Crystal record: CoPtCu4 (P-3m1)

The starting structure is that of Cu (Fm-3m), with 1/6 of the Cu replaced by Pt and 1/6 of the Cu replaced by Co in one ordered arrangement.

Our DFT code relaxed the cell in r2SCAN, with our DFT code's soft PAW datasets, plane waves to 500 eV, Gaussian smearing of 0.1 eV. That geometry also served for the hybrid HSE06 (our DFT code). A copy was also relaxed with PBEsol (our DFT code) and the machine-learned potential PET-OMat-S.

Computing times, on virtual CPUs of a shared AMD EPYC server
Method | k-points | One run
r2SCAN (our DFT code) | 16×16×3 | 89 s on 1 CPU
r2SCAN (VASP) | 16×16×3 | not given
PBEsol (our DFT code) | 16×16×3 | 60 s on 1 CPU
r2SCAN (our DFT code, second run) | 16×16×3 | 59 s on 1 CPU
HSE06 (our DFT code) | 15×15×3 | 36 s on 16 CPUs
HSE12s (our DFT code) | 15×15×3 | 46 s on 16 CPUs
PET-OMat-S | n/a | under 1 s on 1 CPU
PBEsol+DMFT (w2dynamics) | 14×14×4 | not given
One run is the wall time to compute the 6-atom cell from scratch, at fixed geometry with those k-points, plus any analysis of its bands, orbitals and charges, which differs between methods. DMFT's k-points and times are for primitive cells, which can have fewer atoms, and one run covers its bands and all the iterations of its loop.

r2SCAN tends to overstate a metal's moments. HSE06 tends to make a metal's bands too wide and its moments too large, so a GGA is often nearer to measurement. The density of states is a broadened average over interpolated bands, and can be 20% or more from the value at the Fermi level itself. The spins were started parallel, and another order may lie lower.

Formation energy (eV/atom): r2SCAN gives 0.023, PBEsol gives 0.044, PET-OMat-S gives 0.028
Spin moment per atom (μB): r2SCAN gives 0.30, HSE06 gives 0.33, PBEsol gives 0.25
Volume per atom (Å³): r2SCAN gives 12.30, PBEsol gives 12.04, PET-OMat-S gives 12.53
Bulk modulus (GPa): PBEsol gives 196, PET-OMat-S gives 165
Density of states at E_F (states/eV per atom): r2SCAN gives 0.45, HSE06 gives 0.30, PBEsol gives 0.59
Shear modulus (GPa): PBEsol gives 79, PET-OMat-S gives 64
Debye temperature from elasticity (K): PBEsol gives 378, PET-OMat-S gives 342

It has no band gap in r2SCAN. It has none in HSE06 or HSE12s either. Dynamical mean-field theory (PBEsol+DMFT in w2dynamics; U = 7.3 eV and J = 0.88 eV on Co d) describes the paramagnet at 600 K. Such results depend on U and J. The paramagnet is a metal whose quasiparticles are damped, so its mass enhancement is rough. It has a mass enhancement of 3.2 and unscreened d moments of up to 1.3 μB.

At 0 K, PBEsol finds no imaginary vibration at the zone centre. In r2SCAN it is unstable against its elements.

The crystal is trigonal (P-3m1). Its primitive cell in fractional coordinates:
a, b, c = 2.604, 2.604, 12.566 Å; α, β, γ = 90°, 90°, 120°
Co 0 0 0
Cu 0.6667 0.3333 0.8373
Cu 0.3333 0.6667 0.6767
Cu 0.6667 0.3333 0.3233
Cu 0.3333 0.6667 0.1627
Pt 0 0 0.5